YZrO2 (P4/mmm)

YZrO2 was derived from YZrN2 (P4/mmm) by replacing N by O.

How was it computed?
The geometry is from r2SCAN (our DFT code, 500 eV cutoff) under symmetry constraints. Values from PBEsol (our DFT code) follow a separate relaxation.

Computing times, on virtual CPUs of a shared AMD EPYC server
Method | k-points | One run
r2SCAN (our DFT code) | 11×11×8 | 22 s on 1 CPU
PBEsol (our DFT code) | 11×11×8 | 12 s on 1 CPU
OFR2 (VASP) | 11×11×8 | not given
r2SCAN+D3(BJ) (our DFT code) | 11×11×8 | 11 s on 1 CPU
HSE06 (our DFT code) | 9×9×7 | 38 s on 2 CPUs
HISS (our DFT code) | 9×9×7 | 32 s on 2 CPUs
RPA@r2SCAN (VASP) | n/a | not given
One run is the wall time to compute the 4-atom cell from scratch, at fixed geometry with those k-points, plus any analysis of its bands, orbitals and charges, which differs between methods. The RPA's time for a cell covers about twenty starts of its program, on the primitive cell and several k-meshes, which count as one run.

A machine-learned potential finds that this structure, once disturbed, distorts and gains at least 76 meV per atom. The plasma energy is the unscreened one, from the bands' slopes on the Fermi surface, which was sampled on a fine grid of its own, and not on the k-mesh. It is not the plasmon's energy, which is shifted by transitions between bands. Among metals that have been measured, Drude fits to optical data mostly come within 10% of such values for simple and noble metals. They are up to about 40% lower for transition metals and their compounds, and lower still for strongly correlated ones. The mean over directions is a root mean square. The product ρλ of resistivity and mean free path follows from the Fermi surface alone, which was sampled on a fine grid of its own, and not on the k-mesh. It assumes one mean free path λ for all electrons, and gives neither ρ nor λ by itself. The smaller it is, the less resistivity a thin film's or wire's surfaces add. As a guide to real films it is rough: among metals that have been measured, fits to resistivity against thickness match it for some, and are larger for most, at times tenfold. The mean over directions is a harmonic one.

What does the calculation predict?
Formation energy (eV/atom): r2SCAN gives −2.711, PBEsol gives −2.669
Volume per atom (Å³): r2SCAN gives 12.85, PBEsol gives 12.52
Drude plasma energy (mean over directions), in eV: r2SCAN gives 7.10, PBEsol gives 7.38
Resistivity times mean free path, ρλ (mean over directions), in 10⁻¹⁶ Ω m²: r2SCAN gives 7.98, PBEsol gives 7.47

It has no band gap in r2SCAN, and the states at the Fermi level are mainly Zr d and Y d. It has none in HSE06 or HISS either.

What is known of its stability?
At 0 K, PBEsol finds it unstable, with imaginary vibration at the zone centre (down to 143i cm⁻¹). The RPA's numerical error is about 5 meV per atom in a crystal with a clear gap and 15 in one without, or at times three times that, so it doesn't resolve smaller differences. In RPA@r2SCAN (VASP), at the r2SCAN geometry, this crystal's formation energy from the elements is −2.717 eV/atom.

Where are the atoms?
The crystal is tetragonal, P4/mmm (No. 123), with a = 3.309 Å, c = 4.692 Å. Its sites are O 1b (0, 0, 1/2), 1c (1/2, 1/2, 0); Y 1a (0, 0, 0); Zr 1d (1/2, 1/2, 1/2).